Relaxed structures: ZnTe

Films of ZnTe with (110) faces were cut to different thicknesses. Each has the bulk's composition, and bare surfaces. The in-plane lattice was held at the bulk's, and all atoms relaxed.

The (110) surface of ZnTe (F-43m), 13.1 Å film, relaxed in PBE (VASP):
12
Lattice="6.18 0 0 0 4.3699 0 0 0 23.9252" pbc="T T F"
Te 4.599 0 6.299
Zn 5.83 2.185 7.044
Zn 3.211 0 8.564
Te 1.652 2.185 8.73
Te 4.709 0 10.824
Zn 0.084 2.185 10.922
Zn 3.174 0 13.003
Te 1.619 2.185 13.101
Te 4.742 0 15.195
Zn 0.121 2.185 15.361
Zn 2.74 0 16.881
Te 1.509 2.185 17.626

The (110) surface of ZnTe (F-43m), 17.5 Å film, relaxed in PBE (VASP):
16
Lattice="6.18 0 0 0 4.3699 0 0 0 28.2953" pbc="T T F"
Te 4.579 0 6.302
Zn 5.813 2.185 7.04
Zn 3.194 0 8.57
Te 1.634 2.185 8.724
Te 4.686 0 10.834
Zn 0.06 2.185 10.907
Zn 3.15 0 13.024
Te 1.605 2.185 13.079
Te 4.695 0 15.217
Zn 0.06 2.185 15.271
Zn 3.15 0 17.389
Te 1.596 2.185 17.461
Te 4.724 0 19.572
Zn 0.104 2.185 19.725
Zn 2.723 0 21.256
Te 1.489 2.185 21.994
